La4Pd4Zn3Sn (Pm)

La4Pd4Zn3Sn was built from LaPdZn (Pnma) by replacing 25% of the Zn by Sn in an ordered pattern.

How was it computed?
The geometry is from r2SCAN (500 eV cutoff) under symmetry constraints. Values from the hybrid HSE06, PBEsol and the machine-learned potential PET-MAD-S 1.6 follow a separate relaxation.

Computing times, on virtual CPUs of a shared AMD EPYC server
Method | k-points | One run
r2SCAN | 5×8×4 | 3.4 min on 1 CPU
PBEsol | 5×8×4 | 2.1 min on 1 CPU
r2SCAN+SOC | 5×8×4 | 3.2 min on 6 CPUs
HSE06 | 5×8×4 | 2.7 min on 8 CPUs
PET-MAD-S 1.6 | n/a | under 1 s on 1 CPU
One run is the wall time to compute the 12-atom cell from scratch, at fixed geometry with those k-points, plus any analysis of its bands, orbitals and charges, which differs between methods.

HSE06 tends to make a metal's bands too wide and its moments too large, so a GGA is often nearer to measurement. The density of states is a broadened average over interpolated bands, and can be 20% or more from the value at the Fermi level itself.

Where are the atoms?
The crystal is monoclinic, Pm (No. 6), with a = 7.223 Å, b = 4.564 Å, c = 8.085 Å, β = 90.5°. Its sites are Sn 1a (0.652, 0, 0.070); Zn 1b (0.345, 1/2, 0.927), 1b (0.847, 1/2, 0.570), 1a (0.151, 0, 0.433); Pd 1a (0.777, 0, 0.400), 1b (0.228, 1/2, 0.608), 1b (0.729, 1/2, 0.888), 1a (0.272, 0, 0.108); La 1a (0.537, 0, 0.681), 1b (0.457, 1/2, 0.313), 1b (0.972, 1/2, 0.198), 1a (0.033, 0, 0.803).

What is known of its stability?
At 0 K, PBEsol finds no imaginary vibration at the zone centre. Its r2SCAN energy of mixing from LaPdZn and LaPdSn in the Pnma structure is +6 meV/atom.

What does the calculation predict?
Property | r2SCAN | HSE06 | PBEsol | PET-MAD-S 1.6
Formation energy (eV/atom) | −0.783 | −0.873 | −0.735 | −0.778
Volume per atom (Å³) | 22.21 | 22.41 | 21.38 | 22.31
Bulk modulus (GPa) | 79 | n/a | 85 | 66
Density of states within 0.4 eV of E_F (states/eV per atom) | 0.53 | 0.42 | 0.56 | n/a
Shear modulus (GPa) | 20 | n/a | 23 | 18
Debye temperature from elasticity (K) | 189 | n/a | 200 | 181

It has no band gap in r2SCAN. It has none in HSE06 either.